Relaxed structures: H2FePO5

In H2FePO5, one Fe atom in 4 was replaced by Mn or Ni. All runs used one cell of 36 atoms, in which the atoms and the lattice relaxed.

H2FePO5 (C2/c), spin-polarized, not the ground state, relaxed in HSE06 (our DFT code):
{"group": "C2/c", "cell": {"a": 6.655, "b": 7.841, "c": 7.441, "beta": 113.84}, "sites": [["Fe", "4c", 0.25, 0.25, 0], ["H", "8f", 0.0928, 0.0407, 0.7044], ["O", "4e", 0, 0.115, 0.75], ["O", "8f", 0.0333, 0.3112, 0.0961], ["O", "8f", 0.2058, 0.4644, 0.8467], ["P", "4e", 0, 0.4222, 0.25]]}

H2FePO5 (C2/c), spin-polarized, not the ground state, relaxed in PBEsol (our DFT code):
{"group": "C2/c", "cell": {"a": 6.587, "b": 7.905, "c": 7.407, "beta": 114.21}, "sites": [["Fe", "4c", 0.25, 0.25, 0], ["H", "8f", 0.0973, 0.041, 0.7038], ["O", "4e", 0, 0.1165, 0.75], ["O", "8f", 0.0279, 0.3127, 0.0911], ["O", "8f", 0.2111, 0.4636, 0.8442], ["P", "4e", 0, 0.4233, 0.25]]}

H2FePO5 (C2/c), spin-polarized, not the ground state, relaxed in r2SCAN (our DFT code):
{"group": "C2/c", "cell": {"a": 6.664, "b": 7.823, "c": 7.411, "beta": 114.42}, "sites": [["Fe", "4c", 0.25, 0.25, 0], ["H", "8f", 0.0924, 0.0396, 0.7034], ["O", "4e", 0, 0.1143, 0.75], ["O", "8f", 0.0298, 0.3091, 0.0933], ["O", "8f", 0.207, 0.4656, 0.8465], ["P", "4e", 0, 0.4203, 0.25]]}

H2FePO5 (C2/c), spin-polarized, not the ground state, relaxed in optPBE-vdW (VASP):
{"group": "C2/c", "cell": {"a": 6.756, "b": 7.88, "c": 7.488, "beta": 114.48}, "sites": [["Fe", "4c", 0.25, 0.25, 0], ["H", "8f", 0.0918, 0.0376, 0.7031], ["O", "4e", 0, 0.1122, 0.75], ["O", "8f", 0.0286, 0.3069, 0.0928], ["O", "8f", 0.2061, 0.4668, 0.846], ["P", "4e", 0, 0.4186, 0.25]]}

H2FePO5 (C2/c), spin-polarized, not the ground state, relaxed in r2SCAN+rVV10 (our DFT code):
{"group": "C2/c", "cell": {"a": 6.641, "b": 7.783, "c": 7.361, "beta": 114.9}, "sites": [["Fe", "4c", 0.25, 0.25, 0], ["H", "8f", 0.0928, 0.0384, 0.7026], ["O", "4e", 0, 0.1136, 0.75], ["O", "8f", 0.0261, 0.3074, 0.0902], ["O", "8f", 0.2086, 0.4664, 0.8461], ["P", "4e", 0, 0.4185, 0.25]]}

Mn substituting for Fe in H2FePO5 (C2/c), 1 in 4, spin-polarized, not the ground state, relaxed in HSE06 (our DFT code):
{"group": "P-1", "cell": {"a": 6.708, "b": 7.768, "c": 7.842, "alpha": 118.85, "beta": 92.97, "gamma": 90.48}, "sites": [["Fe", "1f", 0.5, 0, 0.5], ["Fe", "2i", 0.2515, 0.249, 0.0008], ["H", "2i", 0.015, 0.1338, 0.1956], ["H", "2i", 0.2458, 0.1767, 0.2857], ["H", "2i", 0.2646, 0.3127, 0.7015], ["H", "2i", 0.494, 0.3565, 0.793], ["Mn", "1g", 0, 0.5, 0.5], ["O", "2i", 0.0102, 0.7343, 0.0988], ["O", "2i", 0.0291, 0.3656, 0.6493], ["O", "2i", 0.1332, 0.2265, 0.2357], ["O", "2i", 0.2177, 0.9583, 0.844], ["O", "2i", 0.2362, 0.8899, 0.4014], ["O", "2i", 0.2587, 0.6079, 0.5966], ["O", "2i", 0.2806, 0.5414, 0.1568], ["O", "2i", 0.3769, 0.2604, 0.7484], ["O", "2i", 0.473, 0.1388, 0.3465], ["O", "2i", 0.481, 0.7595, 0.904], ["P", "2i", 0.1255, 0.7006, 0.2515], ["P", "2i", 0.37, 0.7964, 0.7505]]}

Mn substituting for Fe in H2FePO5 (C2/c), 1 in 4, spin-polarized, not the ground state, relaxed in optPBE-vdW (VASP):
{"group": "P-1", "cell": {"a": 6.802, "b": 7.807, "c": 7.848, "alpha": 119.01, "beta": 92.6, "gamma": 90.4}, "sites": [["Fe", "1f", 0.5, 0, 0.5], ["Fe", "2i", 0.2521, 0.2487, 0.0005], ["H", "2i", 0.017, 0.1306, 0.1963], ["H", "2i", 0.2464, 0.1756, 0.2889], ["H", "2i", 0.2644, 0.315, 0.6997], ["H", "2i", 0.4925, 0.3603, 0.7939], ["Mn", "1g", 0, 0.5, 0.5], ["O", "2i", 0.0126, 0.7357, 0.0949], ["O", "2i", 0.0295, 0.3625, 0.6488], ["O", "2i", 0.1337, 0.2254, 0.2384], ["O", "2i", 0.2161, 0.9551, 0.8433], ["O", "2i", 0.2331, 0.8962, 0.4042], ["O", "2i", 0.2621, 0.6008, 0.5928], ["O", "2i", 0.2822, 0.5439, 0.1575], ["O", "2i", 0.376, 0.2631, 0.7484], ["O", "2i", 0.4735, 0.1423, 0.3473], ["O", "2i", 0.4776, 0.7575, 0.9077], ["P", "2i", 0.126, 0.7041, 0.2514], ["P", "2i", 0.3692, 0.7921, 0.7502]]}

Ni substituting for Fe in H2FePO5 (C2/c), 1 in 4, spin-polarized, not the ground state, relaxed in optPBE-vdW (VASP):
{"group": "P-1", "cell": {"a": 6.774, "b": 7.775, "c": 7.778, "alpha": 119.63, "beta": 90.79, "gamma": 92.0}, "sites": [["Fe", "1e", 0.5, 0.5, 0], ["Fe", "2i", 0.2523, 0.0003, 0.2493], ["H", "2i", 0.0102, 0.2045, 0.1409], ["H", "2i", 0.2387, 0.3021, 0.1915], ["H", "2i", 0.2684, 0.7004, 0.318], ["H", "2i", 0.498, 0.7964, 0.3619], ["Ni", "1g", 0, 0.5, 0.5], ["O", "2i", 0.0112, 0.1016, 0.7414], ["O", "2i", 0.0372, 0.6484, 0.3647], ["O", "2i", 0.1265, 0.2497, 0.2394], ["O", "2i", 0.2165, 0.8473, 0.9522], ["O", "2i", 0.2311, 0.4143, 0.8987], ["O", "2i", 0.2676, 0.5811, 0.5956], ["O", "2i", 0.2798, 0.1573, 0.5454], ["O", "2i", 0.3789, 0.75, 0.2655], ["O", "2i", 0.4689, 0.3459, 0.141], ["O", "2i", 0.478, 0.9049, 0.7517], ["P", "2i", 0.1226, 0.2567, 0.7057], ["P", "2i", 0.3704, 0.7475, 0.7882]]}
